Relaxed structures: Ti2Ag

The Ti and Ag atoms of Ti2Ag were arranged in different patterns on the sites that they share. All patterns used one cell of 6 atoms, and the atoms and the lattice relaxed.

Ti2Ag (Fmmm), relaxed in PBEsol:
{"group": "Fmmm", "cell": {"a": 4.09, "b": 4.099, "c": 11.878}, "sites": [["Ag", "4a", 0, 0, 0], ["Ti", "8i", 0, 0, 0.3284]]}

Ti2Ag (Fmmm), relaxed in r2SCAN:
{"group": "Fmmm", "cell": {"a": 4.147, "b": 4.155, "c": 11.891}, "sites": [["Ag", "4a", 0, 0, 0], ["Ti", "8i", 0, 0, 0.3284]]}

Ti2Ag (Cmcm), spin-polarized, relaxed in PBEsol:
{"group": "Cmcm", "cell": {"a": 4.127, "b": 12.597, "c": 3.782}, "sites": [["Ag", "4c", 0, 0.0823, 0.75], ["Ti", "4c", 0, 0.2539, 0.25], ["Ti", "4c", 0, 0.4208, 0.75]]}

Ti2Ag (Cmmm), spin-polarized, relaxed in PBEsol:
{"group": "Cmmm", "cell": {"a": 3.97, "b": 12.027, "c": 4.135}, "sites": [["Ag", "4i", 0, 0.1685, 0], ["Ti", "2b", 0, 0.5, 0], ["Ti", "2d", 0, 0, 0.5], ["Ti", "4j", 0, 0.3328, 0.5]]}
